Relaxed structures: AgAl7

In AgAl7, every Al atom was replaced by Ti, Cu or Ru. Each began in the structure of AgAl7, and the atoms and the lattice relaxed within its symmetry.

AgAl7 (Fm-3m), relaxed in PBEsol (Quantum ESPRESSO):
{"group": "Fm-3m", "cell": {"a": 8.033}, "sites": [["Ag", "4a", 0, 0, 0], ["Al", "4b", 0, 0, 0.5], ["Al", "24d", 0, 0.25, 0.25]]}

AgAl7 (Fm-3m), relaxed in N12 (VASP):
{"group": "Fm-3m", "cell": {"a": 7.98}, "sites": [["Ag", "4a", 0, 0, 0], ["Al", "4b", 0, 0, 0.5], ["Al", "24d", 0, 0.25, 0.25]]}

AgAl7 (Fm-3m), relaxed in vdW-DF (SIESTA):
{"group": "Fm-3m", "cell": {"a": 8.222}, "sites": [["Ag", "4a", 0, 0, 0], ["Al", "4b", 0, 0, 0.5], ["Al", "24d", 0, 0.25, 0.25]]}

AgTi7 (Fm-3m), relaxed in PBEsol (Quantum ESPRESSO):
{"group": "Fm-3m", "cell": {"a": 8.105}, "sites": [["Ag", "4a", 0, 0, 0], ["Ti", "4b", 0, 0, 0.5], ["Ti", "24d", 0, 0.25, 0.25]]}

AgTi7 (Fm-3m), relaxed in N12 (VASP):
{"group": "Fm-3m", "cell": {"a": 8.12}, "sites": [["Ag", "4a", 0, 0, 0], ["Ti", "4b", 0, 0, 0.5], ["Ti", "24d", 0, 0.25, 0.25]]}

AgTi7 (Fm-3m), relaxed in vdW-DF (SIESTA):
{"group": "Fm-3m", "cell": {"a": 8.302}, "sites": [["Ag", "4a", 0, 0, 0], ["Ti", "4b", 0, 0, 0.5], ["Ti", "24d", 0, 0.25, 0.25]]}

AgCu7 (Fm-3m), relaxed in N12 (VASP):
{"group": "Fm-3m", "cell": {"a": 7.344}, "sites": [["Ag", "4a", 0, 0, 0], ["Cu", "4b", 0, 0, 0.5], ["Cu", "24d", 0, 0.25, 0.25]]}

AgCu7 (Fm-3m), relaxed in vdW-DF (SIESTA):
{"group": "Fm-3m", "cell": {"a": 7.539}, "sites": [["Ag", "4a", 0, 0, 0], ["Cu", "4b", 0, 0, 0.5], ["Cu", "24d", 0, 0.25, 0.25]]}

AgRu7 (Fm-3m), relaxed in PBEsol (Quantum ESPRESSO):
{"group": "Fm-3m", "cell": {"a": 7.593}, "sites": [["Ag", "4a", 0, 0, 0], ["Ru", "4b", 0, 0, 0.5], ["Ru", "24d", 0, 0.25, 0.25]]}

AgRu7 (Fm-3m), relaxed in N12 (VASP):
{"group": "Fm-3m", "cell": {"a": 7.615}, "sites": [["Ag", "4a", 0, 0, 0], ["Ru", "4b", 0, 0, 0.5], ["Ru", "24d", 0, 0.25, 0.25]]}

AgRu7 (Fm-3m), relaxed in vdW-DF (SIESTA):
{"group": "Fm-3m", "cell": {"a": 7.803}, "sites": [["Ag", "4a", 0, 0, 0], ["Ru", "4b", 0, 0, 0.5], ["Ru", "24d", 0, 0.25, 0.25]]}

AgRu7 (Fm-3m), held on the lattice of AgAl7, relaxed in r2SCAN (VASP):
{"group": "Fm-3m", "cell": {"a": 8.012}, "sites": [["Ag", "4a", 0, 0, 0], ["Ru", "4b", 0, 0, 0.5], ["Ru", "24d", 0, 0.25, 0.25]]}

AgRu7 (Fm-3m), held on the lattice of AgAl7, relaxed in PBEsol (Quantum ESPRESSO):
{"group": "Fm-3m", "cell": {"a": 8.033}, "sites": [["Ag", "4a", 0, 0, 0], ["Ru", "4b", 0, 0, 0.5], ["Ru", "24d", 0, 0.25, 0.25]]}

AgRu7 (Fm-3m), held on the lattice of AgAl7, relaxed in N12 (VASP):
{"group": "Fm-3m", "cell": {"a": 7.979}, "sites": [["Ag", "4a", 0, 0, 0], ["Ru", "4b", 0, 0, 0.5], ["Ru", "24d", 0, 0.25, 0.25]]}

AgRu7 (Fm-3m), held on the lattice of AgAl7, relaxed in vdW-DF (SIESTA):
{"group": "Fm-3m", "cell": {"a": 8.222}, "sites": [["Ag", "4a", 0, 0, 0], ["Ru", "4b", 0, 0, 0.5], ["Ru", "24d", 0, 0.25, 0.25]]}
